Orthorhombic LaScTa2O8 from first principles

This crystal was modelled from ScTaO4 (I-4m2; itself made from TiO2 by substitution) by replacing 50% of the Sc by La in an ordered pattern.

The geometry is from PBEsol (our DFT code, 420 eV cutoff) under symmetry constraints. Single-point runs followed with the hybrid PBE0 (our DFT code) and LAK (VASP). Values from the machine-learned potential SevenNet-l3i5 follow a separate relaxation.

Computing times, on virtual CPUs of a shared Intel Xeon (Granite Rapids) server
Method | k-points | One run
PBEsol (our DFT code) | 6×5×6 | 2.3 min on 1 CPU
LAK (VASP) | 6×5×6 | not given
PBE0 (our DFT code) | 3×3×3 | 7 min on 1 CPU
SevenNet-l3i5 | n/a | under 1 s on 1 CPU
One run is the wall time to compute the 12-atom cell from scratch, at fixed geometry with those k-points, plus any analysis of its bands, orbitals and charges, which differs between methods.

A machine-learned potential finds that this structure, once disturbed, distorts and gains at least 8 meV per atom.

The crystal is orthorhombic (C222). Its primitive cell in fractional coordinates:
a, b, c = 5.57, 5.557, 6.366 Å; α, β, γ = 90°, 64.06°, 90°
O 0.2011 0.2671 0.153
O 0.6459 0.7329 0.153
O 0.2187 0 0.5625
O 0.7429 0.5 0.5142
O 0.7989 0.2671 0.847
O 0.3541 0.7329 0.847
O 0.2571 0.5 0.4858
O 0.7813 0 0.4375
La 0 0 0
Sc 0.5 0.5 0
Ta 0 0.2554 0.5
Ta 0.5 0.7446 0.5

La has 6 O at 2.32 to 2.50 Å; Sc has 4 O at 1.99 Å; Ta has 6 O at 1.95 to 2.02 Å.

At 0 K, PBEsol finds it unstable, with imaginary vibration at the zone centre (down to 104i cm⁻¹).

Property | Method and value
Band gap (eV) | PBEsol gives 2.49, PBE0 gives 4.73, LAK gives 3.19
Formation energy (eV/atom) | PBEsol gives −3.188, SevenNet-l3i5 gives −3.153
Volume per atom (Å³) | PBEsol gives 14.77, SevenNet-l3i5 gives 15.23

In PBEsol the gap is nearly direct in this ordered cell; the valence edge is mainly O p; the conduction edge is mainly Ta d.